Relaxed structures: HfTi4C5

In HfTi4C5, every Ti atom was replaced by Al, V or Nb. Each began in the structure of HfTi4C5, and the atoms and the lattice relaxed within its symmetry.

HfTi4C5 (R-3m), relaxed in vdW-DF3-opt2 (Quantum ESPRESSO):
{"group": "R-3m", "cell": {"a": 3.102, "c": 37.852}, "sites": [["C", "3a", 0, 0, 0], ["C", "6c", 0, 0, 0.203], ["C", "6c", 0, 0, 0.3985], ["Hf", "3b", 0, 0, 0.5], ["Ti", "6c", 0, 0, 0.0978], ["Ti", "6c", 0, 0, 0.3007]]}

HfAl4C5 (R-3m), relaxed in PBEsol (VASP):
{"group": "R-3m", "cell": {"a": 3.121, "c": 36.252}, "sites": [["Al", "6c", 0, 0, 0.0973], ["Al", "6c", 0, 0, 0.3013], ["C", "3a", 0, 0, 0], ["C", "6c", 0, 0, 0.2035], ["C", "6c", 0, 0, 0.397], ["Hf", "3b", 0, 0, 0.5]]}

HfV4C5 (R-3m), relaxed in PBEsol (VASP):
{"group": "R-3m", "cell": {"a": 2.992, "c": 36.415}, "sites": [["C", "3a", 0, 0, 0], ["C", "6c", 0, 0, 0.2053], ["C", "6c", 0, 0, 0.3972], ["Hf", "3b", 0, 0, 0.5], ["V", "6c", 0, 0, 0.0957], ["V", "6c", 0, 0, 0.3002]]}

HfNb4C5 (R-3m), relaxed in r2SCAN (VASP):
{"group": "R-3m", "cell": {"a": 3.19, "c": 39.027}, "sites": [["C", "3a", 0, 0, 0], ["C", "6c", 0, 0, 0.2013], ["C", "6c", 0, 0, 0.3992], ["Hf", "3b", 0, 0, 0.5], ["Nb", "6c", 0, 0, 0.0984], ["Nb", "6c", 0, 0, 0.2996]]}

HfNb4C5 (R-3m), relaxed in vdW-DF3-opt2 (Quantum ESPRESSO):
{"group": "R-3m", "cell": {"a": 3.18, "c": 38.954}, "sites": [["C", "3a", 0, 0, 0], ["C", "6c", 0, 0, 0.2014], ["C", "6c", 0, 0, 0.3991], ["Hf", "3b", 0, 0, 0.5], ["Nb", "6c", 0, 0, 0.0984], ["Nb", "6c", 0, 0, 0.2998]]}

HfAl4C5 (R-3m), held on the lattice of HfTi4C5, relaxed in r2SCAN (VASP):
{"group": "R-3m", "cell": {"a": 3.114, "c": 38.022}, "sites": [["Al", "6c", 0, 0, 0.0981], ["Al", "6c", 0, 0, 0.3011], ["C", "3a", 0, 0, 0], ["C", "6c", 0, 0, 0.203], ["C", "6c", 0, 0, 0.3974], ["Hf", "3b", 0, 0, 0.5]]}

HfAl4C5 (R-3m), held on the lattice of HfTi4C5, relaxed in PBEsol (VASP):
{"group": "R-3m", "cell": {"a": 3.089, "c": 37.682}, "sites": [["Al", "6c", 0, 0, 0.0981], ["Al", "6c", 0, 0, 0.3011], ["C", "3a", 0, 0, 0], ["C", "6c", 0, 0, 0.2031], ["C", "6c", 0, 0, 0.3975], ["Hf", "3b", 0, 0, 0.5]]}
